Relaxed structures: AgReO4

Films of AgReO4 with (001) faces were cut to different thicknesses. Each has the bulk's composition, and bare surfaces. The in-plane lattice was held at the bulk's, and all atoms relaxed.

AgReO4 (I41/a), relaxed in PBE:
{"group": "I4_1/a", "origin": 2, "cell": {"a": 5.585, "c": 11.586}, "sites": [["Ag", "4a", 0, 0.25, 0.125], ["O", "16f", 0.1218, 0.0233, 0.7111], ["Re", "4b", 0, 0.25, 0.625]]}

The (001) surface of AgReO4 (I41/a), 5.8 Å film, relaxed in PBE:
12
Lattice="5.5853 0 0 0 5.5853 0 0 0 17.8909" pbc="T T F"
O 4.439 1.966 6.397
O 1.146 3.619 6.397
Re 0 2.793 7.388
Ag 2.793 0 7.844
O 0.861 1.566 8.339
O 4.725 4.019 8.339
O 3.653 1.566 9.552
O 1.932 4.019 9.552
Ag 0 0 10.046
Re 2.793 2.793 10.502
O 1.647 1.966 11.494
O 3.939 3.619 11.494

The (001) surface of AgReO4 (I41/a), 5.8 Å film, relaxed in r2SCAN:
12
Lattice="5.3718 0 0 0 5.3718 0 0 0 17.8909" pbc="T T F"
O 4.245 1.842 6.489
O 1.127 3.53 6.489
Re 0 2.686 7.472
Ag 2.686 0 7.671
O 0.875 1.477 8.402
O 4.497 3.895 8.402
O 3.56 1.477 9.489
O 1.811 3.895 9.489
Ag 0 0 10.219
Re 2.686 2.686 10.418
O 1.559 1.842 11.402
O 3.813 3.53 11.402

The (001) surface of AgReO4 (I41/a), 8.7 Å film, relaxed in PBE:
18
Lattice="5.5853 0 0 0 5.5853 0 0 0 20.7874" pbc="T T F"
O 4.415 1.994 6.446
O 1.17 3.591 6.446
Re 0 2.793 7.44
Ag 2.793 0 7.7
O 0.812 1.55 8.403
O 4.774 4.036 8.403
O 3.56 1.558 9.418
O 2.026 4.027 9.418
Ag 0 0 10.394
Re 2.793 2.793 10.394
O 1.558 2.026 11.37
O 4.027 3.56 11.37
O 4.036 0.812 12.384
O 1.55 4.774 12.384
Ag 0 2.793 13.087
Re 2.793 0 13.348
O 1.994 1.17 14.342
O 3.591 4.415 14.342

The (001) surface of AgReO4 (I41/a), 11.6 Å film, relaxed in PBE:
24
Lattice="5.5853 0 0 0 5.5853 0 0 0 23.6838" pbc="T T F"
O 4.41 2 6.44
O 1.175 3.585 6.44
Re 0 2.793 7.433
Ag 2.793 0 7.697
O 0.803 1.548 8.4
O 4.782 4.038 8.4
O 3.534 1.544 9.423
O 2.051 4.042 9.423
Ag 0 0 10.319
Re 2.793 2.793 10.404
O 1.545 2.075 11.395
O 4.04 3.511 11.395
O 4.04 0.718 12.289
O 1.545 4.867 12.289
Re 2.793 0 13.28
Ag 0 2.793 13.364
O 2.051 1.249 14.261
O 3.534 4.336 14.261
O 4.782 1.245 15.284
O 0.803 4.34 15.284
Ag 2.793 2.793 15.987
Re 0 0 16.251
O 1.175 0.793 17.244
O 4.41 4.793 17.244

The (001) surface of AgReO4 (I41/a), 11.6 Å film, relaxed in r2SCAN:
24
Lattice="5.3718 0 0 0 5.3718 0 0 0 23.6838" pbc="T T F"
O 4.217 1.872 6.502
O 1.154 3.5 6.502
Re 0 2.686 7.484
Ag 2.686 0 7.618
O 0.823 1.462 8.433
O 4.549 3.91 8.433
O 3.461 1.464 9.433
O 1.91 3.908 9.433
Ag 0 0 10.367
Re 2.686 2.686 10.4
O 1.465 1.931 11.377
O 3.907 3.441 11.377
O 3.907 0.755 12.307
O 1.465 4.617 12.307
Re 2.686 0 13.284
Ag 0 2.686 13.317
O 1.91 1.222 14.25
O 3.461 4.15 14.25
O 4.549 1.224 15.251
O 0.823 4.148 15.251
Ag 2.686 2.686 16.066
Re 0 0 16.2
O 1.154 0.814 17.182
O 4.217 4.558 17.182

The (001) surface of AgReO4 (I41/a), 14.5 Å film, relaxed in PBE:
30
Lattice="5.5853 0 0 0 5.5853 0 0 0 26.5803" pbc="T T F"
O 4.411 1.998 6.445
O 1.174 3.587 6.445
Re 0 2.793 7.438
Ag 2.793 0 7.695
O 0.804 1.549 8.406
O 4.781 4.036 8.406
O 3.532 1.541 9.423
O 2.053 4.045 9.423
Ag 0 0 10.334
Re 2.793 2.793 10.401
O 1.545 2.081 11.396
O 4.04 3.505 11.396
O 4.056 0.69 12.295
O 1.53 4.895 12.295
Re 2.793 0 13.29
Ag 0 2.793 13.29
O 2.103 1.263 14.285
O 3.483 4.322 14.285
O 4.873 1.248 15.184
O 0.712 4.338 15.184
Re 0 0 16.179
Ag 2.793 2.793 16.246
O 1.252 0.739 17.157
O 4.333 4.846 17.157
O 4.342 1.988 18.175
O 1.243 3.597 18.175
Ag 2.793 0 18.885
Re 0 2.793 19.143
O 0.794 1.619 20.135
O 4.791 3.967 20.135

The (001) surface of AgReO4 (I41/a), 14.5 Å film, relaxed in r2SCAN:
30
Lattice="5.3718 0 0 0 5.3718 0 0 0 26.5803" pbc="T T F"
O 4.218 1.871 6.505
O 1.154 3.501 6.505
Re 0 2.686 7.487
Ag 2.686 0 7.618
O 0.823 1.463 8.437
O 4.549 3.909 8.437
O 3.461 1.462 9.434
O 1.911 3.91 9.434
Ag 0 0 10.37
Re 2.686 2.686 10.398
O 1.466 1.936 11.38
O 3.905 3.436 11.38
O 3.92 0.735 12.312
O 1.452 4.637 12.312
Re 2.686 0 13.29
Ag 0 2.686 13.29
O 1.951 1.234 14.268
O 3.421 4.138 14.268
O 4.622 1.22 15.2
O 0.75 4.152 15.2
Re 0 0 16.182
Ag 2.686 2.686 16.21
O 1.224 0.775 17.146
O 4.148 4.597 17.146
O 4.149 1.863 18.144
O 1.223 3.509 18.144
Ag 2.686 0 18.962
Re 0 2.686 19.093
O 0.815 1.532 20.075
O 4.557 3.84 20.075
